Relaxed structures: LaPtPb2Si

A uniaxial stress strained LaPtPb2Si along [110]. Positive strain is tensile. Indices refer to the conventional cell of the ordered crystal (I4mm). The atoms and the rest of the lattice relaxed, so that the only stress is the imposed one.

LaPtPb2Si (I4mm), relaxed in optB88-vdW (CP2K):
{"group": "I4mm", "cell": {"a": 4.823, "c": 11.121}, "sites": [["La", "2a", 0, 0, 0.0033], ["Pb", "4b", 0, 0.5, 0.2632], ["Pt", "2a", 0, 0, 0.6252], ["Si", "2a", 0, 0, 0.4201]]}

LaPtPb2Si (I4mm), -2.4% uniaxial strain along [110], relaxed in r2SCAN (our DFT code):
{"group": "Fmm2", "cell": {"a": 6.607, "b": 6.815, "c": 10.908}, "sites": [["La", "4a", 0, 0, 0.9993], ["Pb", "8b", 0.25, 0.25, 0.2365], ["Pt", "4a", 0, 0, 0.3723], ["Si", "4a", 0, 0, 0.5803]]}

LaPtPb2Si (I4mm), -2.4% uniaxial strain along [110], relaxed in PBEsol (our DFT code):
{"group": "Fmm2", "cell": {"a": 6.542, "b": 6.738, "c": 10.849}, "sites": [["La", "4a", 0, 0, 0.9985], ["Pb", "8b", 0.25, 0.25, 0.2362], ["Pt", "4a", 0, 0, 0.3728], ["Si", "4a", 0, 0, 0.5812]]}

LaPtPb2Si (I4mm), -2.4% uniaxial strain along [110], relaxed in optB88-vdW (CP2K):
{"group": "Fmm2", "cell": {"a": 6.655, "b": 6.84, "c": 11.298}, "sites": [["La", "4a", 0, 0, 0.9947], ["Pb", "8b", 0.25, 0.25, 0.2364], ["Pt", "4a", 0, 0, 0.3779], ["Si", "4a", 0, 0, 0.5796]]}

LaPtPb2Si (I4mm), -1.2% uniaxial strain along [110], relaxed in r2SCAN (our DFT code):
{"group": "Fmm2", "cell": {"a": 6.689, "b": 6.792, "c": 10.857}, "sites": [["La", "4a", 0, 0, 0.9999], ["Pb", "8b", 0.25, 0.25, 0.2367], ["Pt", "4a", 0, 0, 0.3713], ["Si", "4a", 0, 0, 0.5804]]}

LaPtPb2Si (I4mm), -1.2% uniaxial strain along [110], relaxed in PBEsol (our DFT code):
{"group": "Fmm2", "cell": {"a": 6.622, "b": 6.719, "c": 10.791}, "sites": [["La", "4a", 0, 0, 0.9992], ["Pb", "8b", 0.25, 0.25, 0.2365], ["Pt", "4a", 0, 0, 0.3716], ["Si", "4a", 0, 0, 0.5813]]}

LaPtPb2Si (I4mm), -1.2% uniaxial strain along [110], relaxed in optB88-vdW (CP2K):
{"group": "Fmm2", "cell": {"a": 6.737, "b": 6.833, "c": 11.203}, "sites": [["La", "4a", 0, 0, 0.9958], ["Pb", "8b", 0.25, 0.25, 0.2366], ["Pt", "4a", 0, 0, 0.3763], ["Si", "4a", 0, 0, 0.5798]]}

LaPtPb2Si (I4mm), +1.2% uniaxial strain along [110], relaxed in r2SCAN (our DFT code):
{"group": "Fmm2", "cell": {"a": 6.749, "b": 6.851, "c": 10.75}, "sites": [["La", "4a", 0, 0, 0.9994], ["Pb", "8b", 0.25, 0.25, 0.2628], ["Pt", "4a", 0, 0, 0.6307], ["Si", "4a", 0, 0, 0.4193]]}

LaPtPb2Si (I4mm), +1.2% uniaxial strain along [110], relaxed in PBEsol (our DFT code):
{"group": "Fmm2", "cell": {"a": 6.687, "b": 6.783, "c": 10.67}, "sites": [["La", "4a", 0, 0, 0.0001], ["Pb", "8b", 0.25, 0.25, 0.2631], ["Pt", "4a", 0, 0, 0.6305], ["Si", "4a", 0, 0, 0.4182]]}

LaPtPb2Si (I4mm), +1.2% uniaxial strain along [110], relaxed in optB88-vdW (CP2K):
{"group": "Fmm2", "cell": {"a": 6.806, "b": 6.9, "c": 11.053}, "sites": [["La", "4a", 0, 0, 0.0026], ["Pb", "8b", 0.25, 0.25, 0.2629], ["Pt", "4a", 0, 0, 0.6265], ["Si", "4a", 0, 0, 0.42]]}

LaPtPb2Si (I4mm), +2.4% uniaxial strain along [110], relaxed in r2SCAN (our DFT code):
{"group": "Fmm2", "cell": {"a": 6.73, "b": 6.932, "c": 10.693}, "sites": [["La", "4a", 0, 0, 0.9992], ["Pb", "8b", 0.25, 0.25, 0.2626], ["Pt", "4a", 0, 0, 0.6316], ["Si", "4a", 0, 0, 0.4189]]}

LaPtPb2Si (I4mm), +2.4% uniaxial strain along [110], relaxed in PBEsol (our DFT code):
{"group": "Fmm2", "cell": {"a": 6.672, "b": 6.864, "c": 10.606}, "sites": [["La", "4a", 0, 0, 0.9999], ["Pb", "8b", 0.25, 0.25, 0.2629], ["Pt", "4a", 0, 0, 0.6315], ["Si", "4a", 0, 0, 0.4178]]}

LaPtPb2Si (I4mm), +2.4% uniaxial strain along [110], relaxed in optB88-vdW (CP2K):
{"group": "Fmm2", "cell": {"a": 6.792, "b": 6.982, "c": 10.981}, "sites": [["La", "4a", 0, 0, 0.002], ["Pb", "8b", 0.25, 0.25, 0.2627], ["Pt", "4a", 0, 0, 0.6278], ["Si", "4a", 0, 0, 0.4198]]}

LaPtPb2Si (I4mm), +2.4% uniaxial strain along [110], other dimensions held, relaxed in r2SCAN (our DFT code):
{"group": "Fmm2", "cell": {"a": 6.77, "b": 6.932, "c": 10.805}, "sites": [["La", "4a", 0, 0, 0.9983], ["Pb", "8b", 0.25, 0.25, 0.2625], ["Pt", "4a", 0, 0, 0.6314], ["Si", "4a", 0, 0, 0.4203]]}

LaPtPb2Si (I4mm), +2.4% uniaxial strain along [110], other dimensions held, relaxed in PBEsol (our DFT code):
{"group": "Fmm2", "cell": {"a": 6.703, "b": 6.864, "c": 10.732}, "sites": [["La", "4a", 0, 0, 0.999], ["Pb", "8b", 0.25, 0.25, 0.2628], ["Pt", "4a", 0, 0, 0.6312], ["Si", "4a", 0, 0, 0.4193]]}

LaPtPb2Si (I4mm), +2.4% uniaxial strain along [110], other dimensions held, relaxed in optB88-vdW (CP2K):
{"group": "Fmm2", "cell": {"a": 6.818, "b": 6.982, "c": 11.129}, "sites": [["La", "4a", 0, 0, 0.0018], ["Pb", "8b", 0.25, 0.25, 0.2626], ["Pt", "4a", 0, 0, 0.6268], ["Si", "4a", 0, 0, 0.4212]]}
